Relaxed structures: CuBiOTe

Films of CuBiOTe with (100) faces were cut to different thicknesses. Each has the bulk's composition, and bare surfaces. Indices refer to the conventional cell of the ordered crystal (P4/nmm). The in-plane lattice was held at the bulk's, and all atoms relaxed.

CuBiOTe (P4/nmm), relaxed in PBE (CP2K):
{"group": "P4/nmm", "origin": 2, "cell": {"a": 4.071, "c": 9.779}, "sites": [["Bi", "2c", 0.25, 0.25, 0.8732], ["Cu", "2b", 0.25, 0.75, 0.5], ["O", "2a", 0.25, 0.75, 0], ["Te", "2c", 0.25, 0.25, 0.3211]]}

The (100) surface of CuBiOTe (P4/nmm), 4.0 Å film, relaxed in PBE (CP2K):
8
Lattice="4.0715 0 0 0 9.7779 0 0 0 15.0001" pbc="T T F"
Te 0 3.134 6.248
O 2.036 9.644 6.51
Bi 0 8.457 6.914
Cu 2.036 4.384 7.155
Cu 0 5.393 7.845
Bi 2.036 1.321 8.086
O 0 0.134 8.49
Te 2.036 6.644 8.752

The (100) surface of CuBiOTe (P4/nmm), 6.0 Å film, relaxed in PBE (CP2K):
12
Lattice="4.0715 0 0 0 9.7779 0 0 0 17.0001" pbc="T T F"
Te 0 3.193 6.221
O 2.036 0.005 6.614
Bi 0 8.756 6.642
Cu 2.036 4.486 7.079
O 0 0.146 8.5
Bi 2.036 1.505 8.5
Cu 0 4.616 8.5
Te 2.036 6.735 8.5
Cu 2.036 4.486 9.921
O 2.036 0.005 10.386
Bi 0 8.756 10.358
Te 0 3.193 10.779

The (100) surface of CuBiOTe (P4/nmm), 8.0 Å film, relaxed in PBE (CP2K):
16
Lattice="4.0715 0 0 0 9.7779 0 0 0 19.0002" pbc="T T F"
Te 0 3.065 6.357
O 2.036 9.677 6.509
Bi 0 8.589 6.652
Cu 2.036 4.355 7.201
Bi 2.036 1.29 8.271
Te 2.036 6.673 8.308
O 0 9.746 8.473
Cu 0 4.772 8.613
Cu 2.036 5.006 10.387
O 2.036 0.032 10.527
Te 0 3.105 10.692
Bi 0 8.488 10.729
Cu 0 5.423 11.799
Bi 2.036 1.189 12.349
O 0 0.101 12.491
Te 2.036 6.713 12.643
